Crystal record: Rh2Ni3Al10 (P4/mmm)

Rh2Ni3Al10 was built from Rh2Cu3Al10 (P4/mmm; itself made from Al2Cu by substitution) by replacing Cu by Ni.

How was it computed?
The geometry is from PBEsol (420 eV cutoff) under symmetry constraints. Values from the machine-learned potential MACE-MPA-0 follow a separate relaxation.

Computing times, on virtual CPUs of a shared Intel Xeon (Granite Rapids) server
Method | k-points | One run
PBEsol | 7×7×2 | 50 s on 1 CPU
r2SCAN | 7×7×2 | 41 s on 1 CPU
MACE-MPA-0 | n/a | under 1 s on 1 CPU
One run is the wall time to compute the 15-atom cell from scratch, at fixed geometry with those k-points, plus any analysis of its bands, orbitals and charges, which differs between methods.

The density of states is a broadened average over interpolated bands, and can be 20% or more from the value at the Fermi level itself. PBEsol: This metal's phonons change too much with the k-mesh or smearing to give. The properties listed below are for a state with no moment on Ni.

Where are the atoms?
{"space_group": "P4/mmm (No. 123)", "abc_angstrom": [4.17, 4.17, 13.452], "angles": [90, 90, 90], "sites": [["Al", "2f", 0, 0.5, 0], ["Al", "4i", 0, 0.5, 0.2063], ["Al", "4i", 0, 0.5, 0.4022], ["Ni", "2g", 0, 0, 0.3068], ["Ni", "1b", 0, 0, 0.5], ["Rh", "2g", 0, 0, 0.1056]]}

What does the calculation predict?
Property | PBEsol | MACE-MPA-0
Formation energy (eV/atom) | −0.513 | −0.528
Volume per atom (Å³) | 15.59 | 15.96
Bulk modulus (GPa) | n/a | 124
Density of states within 0.4 eV of E_F (states/eV per atom) | 0.41 | n/a

It has no band gap in PBEsol.

What is known of its stability?
At 0 K, PBEsol finds no imaginary vibration at the zone centre, though MACE-MPA-0 finds it unstable, with imaginary vibration in a supercell of 60 atoms (down to 91i cm⁻¹).